Computed properties of ScMoN2 (R-3m)

The starting structure is a calculated one from the Alexandria database (agm005734126).

How was it computed?
The geometry is from r2SCAN (VASP, 520 eV cutoff) under symmetry constraints. Single-point runs followed with RPA@r2SCAN (VASP). Values from PBEsol (VASP) follow a separate relaxation.

Computing times, on virtual CPUs of a shared Intel Xeon server
Method | k-points | One run
r2SCAN (VASP) | 15×15×15 | not given
r2SCAN (GPAW) | 15×15×15 | 7.5 min on 8 CPUs
PBEsol (VASP) | 15×15×15 | not given
r2SCAN+rVV10 (VASP) | 15×15×15 | not given
SCAN+rVV10 (VASP) | 15×15×15 | not given
RPA@r2SCAN (VASP) | n/a | not given
PBEsol+DMFT (w2dynamics) | 16×16×16 | not given
One run is the wall time to compute the 4-atom cell from scratch, at fixed geometry with those k-points, plus any analysis of its bands, orbitals and charges, which differs between methods. The RPA's time for a cell covers about twenty starts of its program, on the primitive cell and several k-meshes, which count as one run. DMFT's k-points and times are for primitive cells, which can have fewer atoms, and one run covers its bands and all the iterations of its loop.

A machine-learned potential finds that this structure, once disturbed, distorts and gains at least 54 meV per atom. The RPA's numerical error is about 5 meV per atom in a crystal with a clear gap and 15 in one without, or at times three times that, so it doesn't resolve smaller differences. The Fermi velocity is from interpolated bands, which at times puts it 10 to 20% too low. The density of states is a broadened average over interpolated bands, and can be 20% or more from the value at the Fermi level itself.

What does the calculation predict?
Formation energy (eV/atom): r2SCAN gives −1.325, PBEsol gives −1.335, RPA@r2SCAN gives −1.200
Volume per atom (Å³): r2SCAN gives 10.52, PBEsol gives 10.26
Density of states at E_F (states/eV per atom): r2SCAN gives 0.35, PBEsol gives 0.35
Mean Fermi velocity (10⁵ m/s): r2SCAN gives 5.4, PBEsol gives 5.4

It has no band gap in r2SCAN, and the states at the Fermi level are mainly Mo d. Dynamical mean-field theory (PBEsol+DMFT in w2dynamics; U = 3.7 eV and J = 0.53 eV on Mo d; a static U of 6 eV on N p) describes the paramagnet at 600 K. Such results depend on U and J, and some true Mott insulators stay metals. The paramagnet is a Fermi liquid. It has a mass enhancement of 1.2 and no large unscreened d moment.

What is known of its stability?
At 0 K, the machine-learned potential PET-OMAD-S finds it unstable, with imaginary vibration in a supercell of 32 atoms (down to 335i cm⁻¹).

Where are the atoms?
The crystal is trigonal (R-3m). Its primitive cell in JSON:
{"lattice_angstrom": [[1.5382, 2.6643, 0.0], [-1.5382, 2.6643, 0.0], [0.0, -1.7762, 5.1339]], "species": ["N", "N", "Sc", "Mo"], "fractional": [[0.2496, 0.2496, 0.7487], [0.7504, 0.7504, 0.2513], [0.0, 0.0, 0.0], [0.5, 0.5, 0.5]]}